La2Hf3O9 (I23)

The starting structure is that of La2Ti3O9 (I23), with Ti replaced by Hf.

We optimised the atoms and lattice with plane-wave HSE06 in our DFT code, keeping the symmetry. For comparison we relaxed it with the machine-learned potential SevenNet-0, the hybrid B3LYP (our DFT code) and PBEsol (our DFT code).

Computing times, on virtual CPUs of a shared AMD EPYC server
Method | k-points | One run
HSE06 (our DFT code) | 3×3×3 | 96 s on 4 CPUs
PBEsol (our DFT code) | 3×3×3 | 46 s on 1 CPU
r2SCAN (our DFT code) | 3×3×3 | 72 s on 1 CPU
r2SCAN+D3(BJ)-ATM (our DFT code) | 3×3×3 | 29 s on 1 CPU
OFR2 (VASP) | 3×3×3 | not given
B3LYP (our DFT code) | 2×2×2 | 58 s on 2 CPUs
B3LYP (VASP) | 2×2×2 | not given
SevenNet-0 | n/a | under 1 s on 1 CPU
One run is the wall time to compute the 28-atom cell from scratch, at fixed geometry with those k-points, plus any analysis of its bands, orbitals and charges, which differs between methods. Semilocal runs correct the energies, forces and stresses of B3LYP (our DFT code) for a coarse k-mesh, and a single run's time leaves them out.

B3LYP is a global hybrid with parameters that were fitted to molecules.

The crystal is cubic, I23 (No. 197), with a = 9.432 Å. Its sites are O 24f (0.188, 0.216, 0.466), 12d (0, 0, 0.359); La 8c (0.199, 0.199, 0.199); Hf 12e (0, 1/2, 0.164). La has 6 O at 2.53 to 2.57 Å; Hf has 6 O at 2.04 to 2.12 Å.

Property | Method and value
Formation energy (eV/atom) | HSE06 gives −3.471, SevenNet-0 gives −3.462, PBEsol gives −3.402
Bulk modulus (GPa) | SevenNet-0 gives 50, B3LYP gives 60, PBEsol gives 65
Shear modulus (GPa) | SevenNet-0 gives 36, B3LYP gives 29, PBEsol gives 32

At 0 K, PBEsol finds no imaginary vibration at the zone centre.